Relaxed structures: MgLaNi2P2

In MgLaNi2P2, one Mg atom in 4 was replaced by Li, Al or Zn. All runs used one cell of 24 atoms, in which the atoms and the lattice relaxed.

MgLaNi2P2 (P-3m1), relaxed in r2SCAN+SOC:
{"group": "P-3m1", "cell": {"a": 3.974, "c": 7.021}, "sites": [["La", "1a", 0, 0, 0], ["Mg", "1b", 0, 0, 0.5], ["Ni", "2d", "1/3", "2/3", 0.3267], ["P", "2d", "1/3", "2/3", 0.7141]]}

MgLaNi2P2 (P-3m1), relaxed in HISS:
{"group": "P-3m1", "cell": {"a": 3.995, "c": 6.817}, "sites": [["La", "1a", 0, 0, 0], ["Mg", "1b", 0, 0, 0.5], ["Ni", "2d", "1/3", "2/3", 0.6634], ["P", "2d", "1/3", "2/3", 0.2892]]}

Li substituting for Mg in MgLaNi2P2 (P-3m1), 1 in 4, relaxed in r2SCAN:
{"group": "P-3m1", "cell": {"a": 7.955, "c": 6.904}, "sites": [["La", "1a", 0, 0, 0], ["La", "3e", 0, 0.5, 0], ["Li", "1b", 0, 0, 0.5], ["Mg", "3f", 0, 0.5, 0.5], ["Ni", "2d", "1/3", "2/3", 0.6746], ["Ni", "6i", 0.1649, 0.3299, 0.3395], ["P", "2d", "1/3", "2/3", 0.2898], ["P", "6i", 0.1656, 0.3311, 0.7083]]}

Li substituting for Mg in MgLaNi2P2 (P-3m1), 1 in 4, relaxed in PBEsol:
{"group": "P-3m1", "cell": {"a": 7.915, "c": 6.792}, "sites": [["La", "1a", 0, 0, 0], ["La", "3e", 0, 0.5, 0], ["Li", "1b", 0, 0, 0.5], ["Mg", "3f", 0, 0.5, 0.5], ["Ni", "2d", "1/3", "2/3", 0.6732], ["Ni", "6i", 0.1647, 0.3294, 0.3403], ["P", "2d", "1/3", "2/3", 0.2885], ["P", "6i", 0.1653, 0.3306, 0.7099]]}

Li substituting for Mg in MgLaNi2P2 (P-3m1), 1 in 4, relaxed in r2SCAN+SOC:
{"group": "P-3m1", "cell": {"a": 7.954, "c": 6.904}, "sites": [["La", "1a", 0, 0, 0], ["La", "3e", 0, 0.5, 0], ["Li", "1b", 0, 0, 0.5], ["Mg", "3f", 0, 0.5, 0.5], ["Ni", "2d", "1/3", "2/3", 0.6747], ["Ni", "6i", 0.1649, 0.3299, 0.3394], ["P", "2d", "1/3", "2/3", 0.2898], ["P", "6i", 0.1656, 0.3311, 0.7083]]}

Li substituting for Mg in MgLaNi2P2 (P-3m1), 1 in 4, relaxed in HSE06:
{"group": "P-3m1", "cell": {"a": 7.99, "c": 6.787}, "sites": [["La", "1a", 0, 0, 0], ["La", "3e", 0, 0.5, 0], ["Li", "1b", 0, 0, 0.5], ["Mg", "3f", 0, 0.5, 0.5], ["Ni", "2d", "1/3", "2/3", 0.67], ["Ni", "6i", 0.1648, 0.3297, 0.3409], ["P", "2d", "1/3", "2/3", 0.2907], ["P", "6i", 0.1654, 0.3307, 0.707]]}

Li substituting for Mg in MgLaNi2P2 (P-3m1), 1 in 4, relaxed in HISS:
{"group": "P-3m1", "cell": {"a": 7.975, "c": 6.761}, "sites": [["La", "1a", 0, 0, 0], ["La", "3e", 0, 0.5, 0], ["Li", "1b", 0, 0, 0.5], ["Mg", "3f", 0, 0.5, 0.5], ["Ni", "2d", "1/3", "2/3", 0.6676], ["Ni", "6i", 0.1648, 0.3295, 0.3428], ["P", "2d", "1/3", "2/3", 0.2919], ["P", "6i", 0.1654, 0.3308, 0.7056]]}

Al substituting for Mg in MgLaNi2P2 (P-3m1), 1 in 4, relaxed in r2SCAN:
{"group": "P-3m1", "cell": {"a": 7.957, "c": 6.93}, "sites": [["Al", "1b", 0, 0, 0.5], ["La", "1a", 0, 0, 0], ["La", "3e", 0, 0.5, 0], ["Mg", "3f", 0, 0.5, 0.5], ["Ni", "2d", "1/3", "2/3", 0.6733], ["Ni", "6i", 0.1604, 0.3209, 0.3469], ["P", "2d", "1/3", "2/3", 0.2895], ["P", "6i", 0.1671, 0.3341, 0.7155]]}

Al substituting for Mg in MgLaNi2P2 (P-3m1), 1 in 4, relaxed in PBEsol:
{"group": "P-3m1", "cell": {"a": 7.916, "c": 6.827}, "sites": [["Al", "1b", 0, 0, 0.5], ["La", "1a", 0, 0, 0], ["La", "3e", 0, 0.5, 0], ["Mg", "3f", 0, 0.5, 0.5], ["Ni", "2d", "1/3", "2/3", 0.3282], ["Ni", "6i", 0.1614, 0.3227, 0.6561], ["P", "2d", "1/3", "2/3", 0.7125], ["P", "6i", 0.167, 0.3339, 0.2828]]}

Al substituting for Mg in MgLaNi2P2 (P-3m1), 1 in 4, relaxed in r2SCAN+SOC:
{"group": "P-3m1", "cell": {"a": 7.957, "c": 6.927}, "sites": [["Al", "1b", 0, 0, 0.5], ["La", "1a", 0, 0, 0], ["La", "3e", 0, 0.5, 0], ["Mg", "3f", 0, 0.5, 0.5], ["Ni", "2d", "1/3", "2/3", 0.6737], ["Ni", "6i", 0.1604, 0.3209, 0.347], ["P", "2d", "1/3", "2/3", 0.2894], ["P", "6i", 0.1671, 0.3341, 0.7155]]}

Al substituting for Mg in MgLaNi2P2 (P-3m1), 1 in 4, relaxed in HSE06:
{"group": "P-3m1", "cell": {"a": 7.97, "c": 6.848}, "sites": [["Al", "1b", 0, 0, 0.5], ["La", "1a", 0, 0, 0], ["La", "3e", 0, 0.5, 0], ["Mg", "3f", 0, 0.5, 0.5], ["Ni", "2d", "1/3", "2/3", 0.3325], ["Ni", "6i", 0.1607, 0.3215, 0.6539], ["P", "2d", "1/3", "2/3", 0.7116], ["P", "6i", 0.1669, 0.3338, 0.2843]]}

Al substituting for Mg in MgLaNi2P2 (P-3m1), 1 in 4, relaxed in HISS:
{"group": "P-3m1", "cell": {"a": 7.949, "c": 6.831}, "sites": [["Al", "1b", 0, 0, 0.5], ["La", "1a", 0, 0, 0], ["La", "3e", 0, 0.5, 0], ["Mg", "3f", 0, 0.5, 0.5], ["Ni", "2d", "1/3", "2/3", 0.3345], ["Ni", "6i", 0.1607, 0.3214, 0.6526], ["P", "2d", "1/3", "2/3", 0.711], ["P", "6i", 0.1668, 0.3336, 0.2853]]}

Zn substituting for Mg in MgLaNi2P2 (P-3m1), 1 in 4, relaxed in r2SCAN:
{"group": "P-3m1", "cell": {"a": 7.953, "c": 6.949}, "sites": [["La", "1a", 0, 0, 0], ["La", "3e", 0, 0.5, 0], ["Mg", "3f", 0, 0.5, 0.5], ["Ni", "2d", "1/3", "2/3", 0.676], ["Ni", "6i", 0.1623, 0.3245, 0.3422], ["P", "2d", "1/3", "2/3", 0.2897], ["P", "6i", 0.1677, 0.3354, 0.7147], ["Zn", "1b", 0, 0, 0.5]]}

Zn substituting for Mg in MgLaNi2P2 (P-3m1), 1 in 4, relaxed in PBEsol:
{"group": "P-3m1", "cell": {"a": 7.917, "c": 6.83}, "sites": [["La", "1a", 0, 0, 0], ["La", "3e", 0, 0.5, 0], ["Mg", "3f", 0, 0.5, 0.5], ["Ni", "2d", "1/3", "2/3", 0.3261], ["Ni", "6i", 0.1626, 0.3253, 0.6584], ["P", "2d", "1/3", "2/3", 0.7119], ["P", "6i", 0.1675, 0.335, 0.2839], ["Zn", "1b", 0, 0, 0.5]]}

Zn substituting for Mg in MgLaNi2P2 (P-3m1), 1 in 4, relaxed in r2SCAN+SOC:
{"group": "P-3m1", "cell": {"a": 7.952, "c": 6.949}, "sites": [["La", "1a", 0, 0, 0], ["La", "3e", 0, 0.5, 0], ["Mg", "3f", 0, 0.5, 0.5], ["Ni", "2d", "1/3", "2/3", 0.6762], ["Ni", "6i", 0.1623, 0.3245, 0.3421], ["P", "2d", "1/3", "2/3", 0.2895], ["P", "6i", 0.1677, 0.3354, 0.7147], ["Zn", "1b", 0, 0, 0.5]]}

Zn substituting for Mg in MgLaNi2P2 (P-3m1), 1 in 4, relaxed in HSE06:
{"group": "P-3m1", "cell": {"a": 7.987, "c": 6.832}, "sites": [["La", "1a", 0, 0, 0], ["La", "3e", 0, 0.5, 0], ["Mg", "3f", 0, 0.5, 0.5], ["Ni", "2d", "1/3", "2/3", 0.3317], ["Ni", "6i", 0.1636, 0.3272, 0.6583], ["P", "2d", "1/3", "2/3", 0.7105], ["P", "6i", 0.1673, 0.3347, 0.2866], ["Zn", "1b", 0, 0, 0.5]]}

Zn substituting for Mg in MgLaNi2P2 (P-3m1), 1 in 4, relaxed in HISS:
{"group": "P-3m1", "cell": {"a": 7.969, "c": 6.809}, "sites": [["La", "1a", 0, 0, 0], ["La", "3e", 0, 0.5, 0], ["Mg", "3f", 0, 0.5, 0.5], ["Ni", "2d", "1/3", "2/3", 0.666], ["Ni", "6i", 0.1637, 0.3275, 0.343], ["P", "2d", "1/3", "2/3", 0.2902], ["P", "6i", 0.1672, 0.3343, 0.712], ["Zn", "1b", 0, 0, 0.5]]}
